Relaxed structures: Mo3N2

In Mo3N2, one N atom in 14 was replaced by C, O or P. All runs used one cell of 35 atoms, in which the atoms and the lattice relaxed.

Mo3N2 (R-3m), relaxed in r2SCAN:
{"group": "R-3m", "cell": {"a": 2.85, "c": 23.892}, "sites": [["Mo", "3a", 0, 0, 0], ["Mo", "6c", 0, 0, 0.1177], ["N", "6c", 0, 0, 0.2723]]}

Mo3N2 (R-3m), relaxed in PBEsol:
{"group": "R-3m", "cell": {"a": 2.835, "c": 23.72}, "sites": [["Mo", "3a", 0, 0, 0], ["Mo", "6c", 0, 0, 0.1177], ["N", "6c", 0, 0, 0.2724]]}

Mo3N2 (R-3m), relaxed in HSE06:
{"group": "R-3m", "cell": {"a": 2.83, "c": 23.741}, "sites": [["Mo", "3a", 0, 0, 0], ["Mo", "6c", 0, 0, 0.1175], ["N", "6c", 0, 0, 0.2723]]}

C substituting for N in Mo3N2 (R-3m), 1 in 14, relaxed in r2SCAN:
{"group": "R3", "cell": {"a": 7.55, "c": 23.908}, "sites": [["C", "3a", 0, 0, 0.7275], ["Mo", "3a", 0, 0, 0.1175], ["Mo", "3a", 0, 0, 0.8821], ["Mo", "3a", 0, 0, 0.9999], ["Mo", "9b", 0.0466, 0.2361, 0.667], ["Mo", "9b", 0.0476, 0.2383, 0.5492], ["Mo", "9b", 0.0477, 0.2389, 0.7841], ["Mo", "9b", 0.1417, 0.7131, 0.1176], ["Mo", "9b", 0.142, 0.7133, 0.8825], ["Mo", "9b", 0.1431, 0.7139, 0], ["N", "3a", 0, 0, 0.2724], ["N", "9b", 0.0462, 0.2371, 0.3944], ["N", "9b", 0.0493, 0.2382, 0.9387], ["N", "9b", 0.1432, 0.7138, 0.2725], ["N", "9b", 0.1434, 0.7144, 0.7276]]}

C substituting for N in Mo3N2 (R-3m), 1 in 14, relaxed in PBEsol:
{"group": "R3", "cell": {"a": 7.508, "c": 23.742}, "sites": [["C", "3a", 0, 0, 0.2726], ["Mo", "3a", 0, 0, 0.0001], ["Mo", "3a", 0, 0, 0.1179], ["Mo", "3a", 0, 0, 0.8825], ["Mo", "9b", 0.0465, 0.8085, 0.5491], ["Mo", "9b", 0.0466, 0.8087, 0.7842], ["Mo", "9b", 0.0476, 0.8099, 0.6667], ["Mo", "9b", 0.142, 0.4276, 0.8825], ["Mo", "9b", 0.1427, 0.4285, 0.1174], ["Mo", "9b", 0.1431, 0.4292, 0.9997], ["N", "3a", 0, 0, 0.7276], ["N", "9b", 0.0472, 0.8099, 0.3941], ["N", "9b", 0.0477, 0.8099, 0.9391], ["N", "9b", 0.1424, 0.4293, 0.2724], ["N", "9b", 0.1447, 0.4286, 0.728]]}

C substituting for N in Mo3N2 (R-3m), 1 in 14, relaxed in HSE06:
{"group": "R3", "cell": {"a": 7.495, "c": 23.758}, "sites": [["C", "3a", 0, 0, 0.7277], ["Mo", "3a", 0, 0, 0.1172], ["Mo", "3a", 0, 0, 0.8823], ["Mo", "3a", 0, 0, 0.9999], ["Mo", "9b", 0.0467, 0.2364, 0.6669], ["Mo", "9b", 0.0476, 0.2383, 0.5494], ["Mo", "9b", 0.0477, 0.2391, 0.7839], ["Mo", "9b", 0.1417, 0.7131, 0.1173], ["Mo", "9b", 0.142, 0.7134, 0.8827], ["Mo", "9b", 0.1431, 0.7139, 0], ["N", "3a", 0, 0, 0.2723], ["N", "9b", 0.0463, 0.2372, 0.3945], ["N", "9b", 0.0492, 0.2382, 0.9386], ["N", "9b", 0.1432, 0.7137, 0.2724], ["N", "9b", 0.1434, 0.7146, 0.7277]]}

O substituting for N in Mo3N2 (R-3m), 1 in 14, relaxed in r2SCAN:
{"group": "R3", "cell": {"a": 7.547, "c": 23.903}, "sites": [["Mo", "3a", 0, 0, 0.118], ["Mo", "3a", 0, 0, 0.8816], ["Mo", "3a", 0, 0, 0.9996], ["Mo", "9b", 0.0476, 0.8102, 0.5488], ["Mo", "9b", 0.0482, 0.8102, 0.7848], ["Mo", "9b", 0.0487, 0.8124, 0.6667], ["Mo", "9b", 0.1294, 0.4081, 0.0011], ["Mo", "9b", 0.1409, 0.4264, 0.8812], ["Mo", "9b", 0.1433, 0.4297, 0.1177], ["N", "3a", 0, 0, 0.7283], ["N", "9b", 0.0465, 0.8089, 0.9387], ["N", "9b", 0.049, 0.8096, 0.3928], ["N", "9b", 0.1429, 0.4263, 0.2721], ["N", "9b", 0.145, 0.4291, 0.7284], ["O", "3a", 0, 0, 0.276]]}

O substituting for N in Mo3N2 (R-3m), 1 in 14, relaxed in PBEsol:
{"group": "R3", "cell": {"a": 7.502, "c": 23.744}, "sites": [["Mo", "3a", 0, 0, 0.0003], ["Mo", "3a", 0, 0, 0.1179], ["Mo", "3a", 0, 0, 0.8824], ["Mo", "9b", 0.0472, 0.2375, 0.5488], ["Mo", "9b", 0.048, 0.2406, 0.7854], ["Mo", "9b", 0.051, 0.2486, 0.6654], ["Mo", "9b", 0.1425, 0.7137, 0], ["Mo", "9b", 0.1433, 0.7144, 0.1177], ["Mo", "9b", 0.144, 0.7153, 0.8821], ["N", "3a", 0, 0, 0.2723], ["N", "9b", 0.0474, 0.238, 0.939], ["N", "9b", 0.0488, 0.2397, 0.3943], ["N", "9b", 0.1426, 0.7144, 0.7277], ["N", "9b", 0.1426, 0.715, 0.2727], ["O", "3a", 0, 0, 0.7274]]}

O substituting for N in Mo3N2 (R-3m), 1 in 14, relaxed in HSE06:
{"group": "R3", "cell": {"a": 7.492, "c": 23.76}, "sites": [["Mo", "3a", 0, 0, 0.0004], ["Mo", "3a", 0, 0, 0.118], ["Mo", "3a", 0, 0, 0.8825], ["Mo", "9b", 0.0469, 0.2368, 0.5493], ["Mo", "9b", 0.048, 0.2405, 0.7851], ["Mo", "9b", 0.0547, 0.2567, 0.6656], ["Mo", "9b", 0.1437, 0.7142, 0.1176], ["Mo", "9b", 0.144, 0.7152, 0.8823], ["Mo", "9b", 0.1454, 0.7155, 0.9999], ["N", "3a", 0, 0, 0.2718], ["N", "9b", 0.0491, 0.2375, 0.9384], ["N", "9b", 0.0497, 0.2401, 0.3945], ["N", "9b", 0.1422, 0.7128, 0.728], ["N", "9b", 0.1429, 0.7158, 0.2734], ["O", "3a", 0, 0, 0.7252]]}

P substituting for N in Mo3N2 (R-3m), 1 in 14, relaxed in r2SCAN:
{"group": "R3", "cell": {"a": 7.615, "c": 24.013}, "sites": [["Mo", "3a", 0, 0, 0.0003], ["Mo", "3a", 0, 0, 0.1189], ["Mo", "3a", 0, 0, 0.8825], ["Mo", "9b", 0.0419, 0.806, 0.5492], ["Mo", "9b", 0.0448, 0.8085, 0.7842], ["Mo", "9b", 0.0462, 0.8111, 0.6668], ["Mo", "9b", 0.1281, 0.4105, 0.879], ["Mo", "9b", 0.1284, 0.4085, 0.0018], ["Mo", "9b", 0.1439, 0.4303, 0.117], ["N", "3a", 0, 0, 0.7275], ["N", "9b", 0.0463, 0.8118, 0.9391], ["N", "9b", 0.0484, 0.8088, 0.3936], ["N", "9b", 0.1417, 0.4333, 0.2722], ["N", "9b", 0.1498, 0.4287, 0.7299], ["P", "3a", 0, 0, 0.2723]]}

P substituting for N in Mo3N2 (R-3m), 1 in 14, relaxed in PBEsol:
{"group": "R3", "cell": {"a": 7.573, "c": 23.848}, "sites": [["Mo", "3a", 0, 0, 0.0003], ["Mo", "3a", 0, 0, 0.1188], ["Mo", "3a", 0, 0, 0.8826], ["Mo", "9b", 0.0418, 0.8058, 0.5494], ["Mo", "9b", 0.0445, 0.8085, 0.7841], ["Mo", "9b", 0.0458, 0.8096, 0.6667], ["Mo", "9b", 0.1273, 0.4095, 0.8788], ["Mo", "9b", 0.13, 0.4112, 0.002], ["Mo", "9b", 0.1436, 0.43, 0.117], ["N", "3a", 0, 0, 0.7273], ["N", "9b", 0.0469, 0.8118, 0.9392], ["N", "9b", 0.0481, 0.8091, 0.3938], ["N", "9b", 0.1412, 0.433, 0.2724], ["N", "9b", 0.1497, 0.4287, 0.7297], ["P", "3a", 0, 0, 0.2716]]}

P substituting for N in Mo3N2 (R-3m), 1 in 14, relaxed in HSE06:
{"group": "R3", "cell": {"a": 7.56, "c": 23.867}, "sites": [["Mo", "3a", 0, 0, 0.1172], ["Mo", "3a", 0, 0, 0.8814], ["Mo", "3a", 0, 0, 0.9997], ["Mo", "9b", 0.0471, 0.2365, 0.5498], ["Mo", "9b", 0.0511, 0.257, 0.7874], ["Mo", "9b", 0.0529, 0.2569, 0.6647], ["Mo", "9b", 0.1392, 0.7084, 0.1171], ["Mo", "9b", 0.1421, 0.7118, 0.8829], ["Mo", "9b", 0.1443, 0.7123, 0.9999], ["N", "3a", 0, 0, 0.2724], ["N", "9b", 0.0416, 0.2335, 0.3945], ["N", "9b", 0.0542, 0.2381, 0.937], ["N", "9b", 0.1422, 0.7151, 0.2728], ["N", "9b", 0.1451, 0.7132, 0.7276], ["P", "3a", 0, 0, 0.7282]]}
